Monoclinic KSc2NaS4 from first principles

This crystal was derived from KSc2AgSe4 (P2/m; itself made from ScAgSe2 by substitution) by replacing Se by S, then replacing Ag by Na.

How was it computed?
Structure relaxed by PBEsol in the program VASP. Relaxed separately: the machine-learned potential PET-MAD-S 1.6.

Computing times, on virtual CPUs of a shared server
Method | k-points | One run
PBEsol (VASP) | 4×7×4 | 2.4 min on 1 CPU
PET-MAD-S 1.6 | n/a | under 1 s on 1 CPU
One run is the wall time to compute the 8-atom cell from scratch, at fixed geometry with those k-points, plus any analysis of its bands, orbitals and charges, which differs between methods.

The formation energy's elemental references include the S8 molecule.

Where are the atoms?
The crystal is monoclinic (P2/m). Its primitive cell in fractional coordinates:
a, b, c = 7.109, 3.73, 6.471 Å; α, β, γ = 90°, 89.67°, 90°
K 0.5 0.5 0.5
Sc 0 0 0
Sc 0 0.5 0.5
S 0.2053 0.5 0.1612
S 0.8033 0 0.3309
S 0.1967 0 0.6691
S 0.7947 0.5 0.8388
Na 0.5 0 0

What is known of its stability?
At 0 K, PET-MAD-S 1.6 finds no imaginary vibration in a supercell of 32 atoms.

What does the calculation predict?
Property | Method and value
Band gap (eV) | PBEsol gives 1.61
Formation energy (eV/atom) | PBEsol gives −1.746, PET-MAD-S 1.6 gives −2.010
Volume per atom (Å³) | PBEsol gives 21.45, PET-MAD-S 1.6 gives 22.04
Bulk modulus (GPa) | PET-MAD-S 1.6 gives 51
Harmonic-mean hole mass (m_e) | PBEsol gives 0.47

In PBEsol the gap is nearly direct; the valence edge is mainly S p; the conduction edge is mainly Sc d.